Relaxed structures: SnPtS4

In a sheet of SnPtS4, a fraction x of the S atoms was replaced by Se. Every composition used one cell of 12 atoms with 8 of these sites, and the atoms and the in-plane lattice relaxed.

A sheet of SnPtS4, relaxed in LDA (VASP):
12
Lattice="6.1735 3.5729 0 -6.1735 3.5729 0 0 0 15.8108" pbc="T T F"
S -1.169 1.786 6.511
S -1.169 5.359 6.511
S -3.981 3.573 6.62
S 2.192 3.573 6.62
Sn 0 0 7.905
Pt -3.087 1.786 7.905
Pt 3.087 1.786 7.905
Sn 0 3.573 7.905
S -2.192 3.573 9.191
S 3.981 3.573 9.191
S 1.169 1.786 9.299
S 1.169 5.359 9.299

A sheet of SnPtSeS3, relaxed in LDA (VASP):
12
Lattice="6.2293 3.6067 0 -6.2293 3.6067 0 0 0 15.867" pbc="T T F"
Se -1.171 1.803 6.365
S -1.178 5.41 6.559
S -4.019 3.601 6.672
S 2.211 3.612 6.672
Sn 0 0 7.934
Pt -3.115 1.803 7.934
Pt 3.115 1.803 7.934
Sn 0 3.607 7.934
S -2.211 3.601 9.195
S 4.019 3.612 9.195
S 1.178 1.803 9.308
Se 1.171 5.41 9.502

A sheet of Sn2Pt2Se5S3, relaxed in LDA (VASP):
12
Lattice="6.3275 3.6663 0 -6.3275 3.6663 0 0 0 15.9267" pbc="T T F"
Se -1.196 1.838 6.42
Se -1.196 5.494 6.42
S -4.085 3.666 6.686
S 2.254 3.666 6.746
Sn -6.306 3.666 7.921
Pt -3.171 1.851 7.957
Sn 0.003 3.666 7.959
Pt -3.171 5.481 7.957
S -2.249 3.666 9.182
Se 4.095 3.666 9.333
Se 1.184 1.819 9.489
Se 1.184 5.514 9.489

A sheet of Sn2Pt2Se7S, relaxed in LDA (VASP):
12
Lattice="6.4098 3.7095 0 -6.4098 3.7095 0 0 0 15.9665" pbc="T T F"
Se -1.219 1.841 6.466
Se -1.219 5.578 6.466
Se -4.136 3.709 6.594
S 2.285 3.709 6.743
Sn 0.022 3.709 7.943
Pt 3.196 1.875 7.976
Sn -6.407 3.709 7.978
Pt 3.196 5.544 7.976
Se -2.277 3.709 9.316
Se 4.143 3.709 9.376
Se 1.208 1.859 9.482
Se 1.208 5.56 9.482

A sheet of SnPtSe4, relaxed in LDA (VASP):
12
Lattice="6.452 3.7319 0 -6.452 3.7319 0 0 0 15.9864" pbc="T T F"
Se -1.226 1.866 6.499
Se -1.226 5.598 6.499
Se -4.16 3.732 6.621
Se 2.292 3.732 6.621
Sn 0 0 7.993
Pt -3.226 1.866 7.993
Pt 3.226 1.866 7.993
Sn 0 3.732 7.993
Se -2.292 3.732 9.366
Se 4.16 3.732 9.366
Se 1.226 1.866 9.488
Se 1.226 5.598 9.488
